Trigonal CsGaCdCl6 from first principles

CsGaCdCl6 was modelled from CsScCdCl6 (P312) by replacing Sc by Ga.

Method
The geometry is from HSE06 (VASP, 450 eV cutoff) under symmetry constraints. Single-point runs followed with MS2 (GPAW). Values from r2SCAN (VASP) and the machine-learned potential MACE-MPA-0 follow a separate relaxation.

Computing times, on virtual CPUs of a shared Intel Xeon server
Method | k-points | One run
HSE06 (VASP) | 3×3×2 | not given
r2SCAN (VASP) | 5×5×4 | not given
MS2 (GPAW) | 5×5×4 | 12 min on 2 CPUs
LMBJ (VASP) | 5×5×4 | not given
r2SCAN0 (VASP) | 3×3×2 | not given
HSE06+BSE (VASP) | 4×4×3 | not given
MACE-MPA-0 | n/a | under 1 s on 1 CPU
One run is the wall time to compute the 9-atom cell from scratch, at fixed geometry with those k-points, plus any analysis of its bands, orbitals and charges, which differs between methods. Semilocal runs correct the energies, forces and stresses of HSE06 (VASP) for a coarse k-mesh, and a single run's time leaves them out. The time of a method with +BSE in its name includes its semilocal bands and screening, but not the run whose gap it borrows.

The HSE06 k-mesh is coarse, which can put its gap about 0.05 eV off.

Structure
data_CsGaCdCl6
_symmetry_space_group_name_H-M 'P312'
_symmetry_Int_Tables_number 149
_cell_length_a 6.597
_cell_length_b 6.597
_cell_length_c 7.765
_cell_angle_alpha 90
_cell_angle_beta 90
_cell_angle_gamma 120
loop_
_atom_site_label
_atom_site_fract_x
_atom_site_fract_y
_atom_site_fract_z
Cl1 0.6439 0.0298 0.3202
Ga1 0.6667 0.3333 0.5
Cd1 0.3333 0.6667 0.5
Cs1 0 0 0

Cs has 6 Cl at 3.49 Å; Cd has 6 Cl at 2.64 Å; Ga has 6 Cl at 2.38 Å.

Properties
Band gap (eV): HSE06 gives 5.03, r2SCAN gives 4.22, MS2 gives 4.08
Formation energy (eV/atom): HSE06 gives −1.418, r2SCAN gives −1.544, MACE-MPA-0 gives −1.451
Volume per atom (Å³): HSE06 gives 32.52, r2SCAN gives 32.08, MACE-MPA-0 gives 33.85
Bulk modulus (GPa): MACE-MPA-0 gives 15
Harmonic-mean electron mass (m_e): HSE06 gives 0.629, r2SCAN gives 0.788

In HSE06 the gap is nearly direct; the conduction edge is mainly Ga s and Cl p. Excitons were added by the Bethe-Salpeter equation (HSE06+BSE, in VASP), on PBEsol bands moved rigidly to the gap of HSE06. In tests, such excitons' binding energies lay up to 35% above those of published calculations. The ions are held still. In a polar crystal their screening weakens the real binding, at times severalfold if it is well under 1 eV. The equation's k-mesh and limited bands can put its refractive index 5% off, or 10% near the absorption edge. HSE06's gap is often 1 to 3 eV too narrow in a wide-gap crystal, and about 1 eV in a thin film, which puts the excitons too low by as much, and an index up to 15% too high. In HSE06+BSE, the lowest direct exciton's binding energy is 1.52 eV, the lowest bright exciton's energy is 3.98 eV and the mean refractive index at 589 nm is 1.83. The binding energy counts from the smallest direct gap, and that exciton is dark or weak.

Stability
At 0 K, MACE-MPA-0 finds no imaginary vibration in a supercell of 72 atoms.